Monoclinic Y2CoNi11P7 from first principles

The starting structure is that of Pr2Ni12P7 (Pm), with the Ni on one of its sites replaced by Co, and Pr replaced by Y.

Method
VASP relaxed the atoms and the lattice in PBE, with PBE PAW potentials (P, Co, Ni_pv, Y_sv), a 520 eV cutoff, Gaussian smearing of 0.1 eV and 4×7×4 k-points along the computed cell's own vectors. The spins are collinear and spin–orbit coupling is left out, so no moment has an orbital part. An atom's moment is the part within a sphere round it, so the atoms' moments needn't add up to the cell's.

Computing times, on virtual CPUs of a shared server
Method | k-points | Work | Runs | Total CPU time
PBE (VASP) | 4×7×4 | 1 cell of 21 atoms, relaxed | 4 | 10 h
A total includes any relaxation, mostly from another method's geometry, and further runs for band edges, spin states, other properties or references, whose cells and meshes can differ.

The PBE formation energy is against the pure elements, each relaxed by the same method, and has no fitted corrections. In a test on known compounds, such values lay typically 0.05 eV per atom from measured enthalpies, and over 0.18 in one case of ten. It doesn't show whether the crystal is stable against other compounds.

Structure
The crystal is monoclinic, Pm (No. 6), with a = 9.027 Å, b = 3.672 Å, c = 9.030 Å, β = 119.9°. These and the sites are of the conventional cell, and the computed one has 21 atoms.

Element | Site | Position | Spin moment in PBE (μB)
P | 1a | 0.7067, 0, 0.1139 | 0.00
P | 1a | 0.4071, 0, 0.2939 | 0.00
P | 1a | 0.8892, 0, 0.5968 | 0.00
P | 1b | 0.5947, 1/2, 0.7060 | 0.00
P | 1b | 0.1101, 1/2, 0.4039 | 0.00
P | 1b | 0.2896, 1/2, 0.8886 | 0.00
P | 1a | 0.0014, 0, 0.9974 | 0.00
Co | 1a | 0.1221, 0, 0.8482 | 0.00
Ni | 1a | 0.9397, 0, 0.3752 | 0.00
Ni | 1a | 0.4359, 0, 0.0616 | 0.00
Ni | 1a | 0.6269, 0, 0.5663 | 0.00
Ni | 1a | 0.7261, 0, 0.8790 | 0.00
Ni | 1a | 0.1506, 0, 0.2730 | 0.00
Ni | 1b | 0.5669, 1/2, 0.9508 | 0.00
Ni | 1b | 0.3817, 1/2, 0.4299 | 0.00
Ni | 1b | 0.0501, 1/2, 0.6193 | 0.00
Ni | 1b | 0.9069, 1/2, 0.1202 | 0.00
Ni | 1b | 0.2173, 1/2, 0.0952 | 0.00
Ni | 1b | 0.8755, 1/2, 0.7806 | 0.00
Y | 1a | 0.3338, 0, 0.6658 | 0.00
Y | 1b | 0.6677, 1/2, 0.3343 | 0.00

Results
Property | Method and value
Net spin moment of the 21-atom cell | PBE gives 0.00 μB
Formation energy | PBE gives −0.789 eV/atom
Volume | PBE gives 12.35 Å³ per atom

In PBE the state given has no atom with a moment of 0.1 μB or more, and no gap or one of under 0.1 eV. Its spins started with sizes of 2.5 μB on Co and 1.5 μB on Ni. The crystal was first relaxed from a start with parallel spins, and two other patterns of signs were then tried at that geometry. Both ended with much the same moments as the first. An order that wasn't tried may lie lower. The relaxation kept the symmetry of the atoms and their starting spins. Any distortions of under 0.02 Å were then averaged out.